WPtNi2Al4 (R3m)

This crystal was built from TiPtNi2Al4 (R3m; itself made from NiAl by substitution) by replacing Ti by W.

We optimised the atoms and lattice with plane-wave r2SCAN in our DFT code, keeping the symmetry. For comparison we relaxed it with the hybrid HSE06 (our DFT code) and the machine-learned potential SevenNet-0.

Computing times, on virtual CPUs of a shared AMD EPYC server
Method | k-points | One run
r2SCAN (our DFT code) | 10×10×10 | 1.8 min on 1 CPU
r2SCAN (GPAW) | 10×10×10 | not given
rMS-RPBEl (VASP) | 10×10×10 | not given
r2SCAN (our DFT code, second run) | 10×10×10 | 74 s on 1 CPU
HSE06 (our DFT code) | 8×8×8 | 55 s on 8 CPUs
SevenNet-0 | n/a | under 1 s on 1 CPU
One run is the wall time to compute the 8-atom cell from scratch, at fixed geometry with those k-points, plus any analysis of its bands, orbitals and charges, which differs between methods.

The properties listed below are for a state with no moment on Ni. HSE06 tends to make a metal's bands too wide and its moments too large, so a GGA is often nearer to measurement. The density of states is a broadened average over interpolated bands, and can be 20% or more from the value at the Fermi level itself.

Property | Method and value
Formation energy (eV/atom) | r2SCAN gives −0.468, HSE06 gives −0.504, SevenNet-0 gives −0.555
Volume per atom (Å³) | r2SCAN gives 13.29, HSE06 gives 13.29, SevenNet-0 gives 13.55
Bulk modulus (GPa) | SevenNet-0 gives 153
Density of states at E_F (states/eV per atom) | r2SCAN gives 0.52, HSE06 gives 0.40

It has no band gap in r2SCAN, and the states at the Fermi level are mainly W d and Ni d. It has none in HSE06 either. The force field EAM disagrees on the volume per atom, giving 15.00 Å³. RPA@r2SCAN in the program VASP has no result, as it didn't converge within the allowed steps.

At 0 K, SevenNet-0 finds it unstable, with imaginary vibration in a supercell of 32 atoms (down to 27i cm⁻¹).

{"space_group": "R3m (No. 160, hexagonal axes)", "abc_angstrom": [4.197, 4.197, 20.918], "angles": [90, 90, 120], "sites": [["Al", "3a", 0, 0, 0.6351], ["Al", "3a", 0, 0, 0.8725], ["Al", "3a", 0, 0, 0.1188], ["Al", "3a", 0, 0, 0.375], ["W", "3a", 0, 0, 0.251], ["Ni", "3a", 0, 0, 0.9981], ["Ni", "3a", 0, 0, 0.7524], ["Pt", "3a", 0, 0, 0.497]]}